Trigonal CuAlHfTiO6 from first principles

CuAlHfTiO6 was built from CuAlTi2O6 (R3; itself made from NiTiO3 by substitution) by replacing 50% of the Ti by Hf in an ordered pattern.

The geometry is from PBE (our DFT code, 420 eV cutoff) under symmetry constraints. Single-point runs followed with G0W0@PBEsol (VASP). Values from the machine-learned potential MACE-MPA-0 follow a separate relaxation.

Computing times, on virtual CPUs of a shared Intel Xeon (Granite Rapids) server
Method | k-points | One run
PBE (our DFT code) | 7×7×7 | 2.3 min on 1 CPU
r2SCAN (VASP) | 7×7×7 | not given
HSE06 (our DFT code) | 4×4×4 | 4.5 min on 1 CPU
G0W0@PBEsol (VASP) | 3×3×3 | not given
MACE-MPA-0 | n/a | under 1 s on 1 CPU
One run is the wall time to compute the 10-atom cell from scratch, at fixed geometry with those k-points, plus any analysis of its bands, orbitals and charges, which differs between methods.

The G0W0@PBEsol k-mesh misses a band edge, which was reached by a step of 0.13 eV along the PBE bands.

The crystal is trigonal (R3). Its primitive cell in JSON:
{"lattice_angstrom": [[-1.4942, 2.588, -4.5571], [2.9883, 0.0, -4.5571], [-1.4942, -2.588, -4.5571]], "species": ["O", "O", "O", "O", "O", "O", "Al", "Hf", "Ti", "Cu"], "fractional": [[0.7937, 0.0087, 0.4316], [0.0087, 0.4316, 0.7937], [0.4316, 0.7937, 0.0087], [0.2801, 0.9075, 0.5405], [0.9075, 0.5405, 0.2801], [0.5405, 0.2801, 0.9075], [0.6459, 0.6459, 0.6459], [0.8616, 0.8616, 0.8616], [0.1455, 0.1455, 0.1455], [0.385, 0.385, 0.385]]}

At 0 K, PBE finds no imaginary vibration at the zone centre. Its PBE energy of mixing from CuAlTi2O6 and CuAlHf2O6 in the R3 structure is +13 meV/atom.

Property | PBE | G0W0@PBEsol | MACE-MPA-0
Band gap (eV) | 1.08 | 2.08 | n/a
Formation energy (eV/atom) | −2.595 | n/a | −2.788
Volume per atom (Å³) | 10.57 | n/a | 10.58
Bulk modulus (GPa) | 170 | n/a | 172

In PBE the gap is nearly direct; the valence edge is mainly Cu d; the conduction edge is mainly Ti d.